Relaxed structures: PdCu

Biaxial strain was applied to PdCu in the (110) plane. Positive strain is tensile. The atoms and the rest of the lattice relaxed, so that the only stress is the imposed one.

PdCu (Pm-3m), -1.5% biaxial strain in the (110) plane, relaxed in PBEsol (our DFT code):
{"group": "Cmmm", "cell": {"a": 4.125, "b": 4.241, "c": 2.917}, "sites": [["Cu", "2a", 0, 0, 0], ["Pd", "2c", 0, 0.5, 0.5]]}

PdCu (Pm-3m), -1.5% biaxial strain in the (110) plane, relaxed in PBE (Quantum ESPRESSO) (doubtful):
{"group": "Cmmm", "cell": {"a": 4.196, "b": 4.314, "c": 2.967}, "sites": [["Cu", "2a", 0, 0, 0], ["Pd", "2c", 0, 0.5, 0.5]]}

PdCu (Pm-3m), -1.5% biaxial strain in the (110) plane, relaxed in r2SCAN (our DFT code):
{"group": "Cmmm", "cell": {"a": 4.15, "b": 4.269, "c": 2.935}, "sites": [["Cu", "2a", 0, 0, 0], ["Pd", "2c", 0, 0.5, 0.5]]}

PdCu (Pm-3m), +1.5% biaxial strain in the (110) plane, relaxed in PBEsol (our DFT code):
{"group": "Cmmm", "cell": {"a": 4.133, "b": 4.251, "c": 3.006}, "sites": [["Cu", "2a", 0, 0, 0], ["Pd", "2c", 0, 0.5, 0.5]]}

PdCu (Pm-3m), +1.5% biaxial strain in the (110) plane, relaxed in PBE (Quantum ESPRESSO) (doubtful):
{"group": "Cmmm", "cell": {"a": 4.204, "b": 4.324, "c": 3.057}, "sites": [["Cu", "2a", 0, 0, 0], ["Pd", "2c", 0, 0.5, 0.5]]}

PdCu (Pm-3m), +1.5% biaxial strain in the (110) plane, relaxed in r2SCAN (our DFT code):
{"group": "Cmmm", "cell": {"a": 4.157, "b": 4.277, "c": 3.024}, "sites": [["Cu", "2a", 0, 0, 0], ["Pd", "2c", 0, 0.5, 0.5]]}

PdCu (Pm-3m), +3% biaxial strain in the (110) plane, relaxed in PBEsol (our DFT code):
{"group": "Cmmm", "cell": {"a": 4.078, "b": 4.314, "c": 3.05}, "sites": [["Cu", "2a", 0, 0, 0], ["Pd", "2c", 0, 0.5, 0.5]]}

PdCu (Pm-3m), +3% biaxial strain in the (110) plane, relaxed in PBE (Quantum ESPRESSO) (doubtful):
{"group": "Cmmm", "cell": {"a": 4.148, "b": 4.388, "c": 3.102}, "sites": [["Cu", "2a", 0, 0, 0], ["Pd", "2c", 0, 0.5, 0.5]]}

PdCu (Pm-3m), +3% biaxial strain in the (110) plane, relaxed in r2SCAN (our DFT code):
{"group": "Cmmm", "cell": {"a": 4.1, "b": 4.34, "c": 3.069}, "sites": [["Cu", "2a", 0, 0, 0], ["Pd", "2c", 0, 0.5, 0.5]]}

PdCu (Pm-3m), +3% biaxial strain in the (110) plane, other dimensions held, relaxed in PBEsol (our DFT code):
{"group": "Cmmm", "cell": {"a": 4.188, "b": 4.314, "c": 3.05}, "sites": [["Cu", "2a", 0, 0, 0], ["Pd", "2c", 0, 0.5, 0.5]]}

PdCu (Pm-3m), +3% biaxial strain in the (110) plane, other dimensions held, relaxed in PBE (Quantum ESPRESSO) (doubtful):
{"group": "Cmmm", "cell": {"a": 4.26, "b": 4.388, "c": 3.102}, "sites": [["Cu", "2a", 0, 0, 0], ["Pd", "2c", 0, 0.5, 0.5]]}

PdCu (Pm-3m), +3% biaxial strain in the (110) plane, other dimensions held, relaxed in r2SCAN (our DFT code):
{"group": "Cmmm", "cell": {"a": 4.214, "b": 4.34, "c": 3.069}, "sites": [["Cu", "2a", 0, 0, 0], ["Pd", "2c", 0, 0.5, 0.5]]}
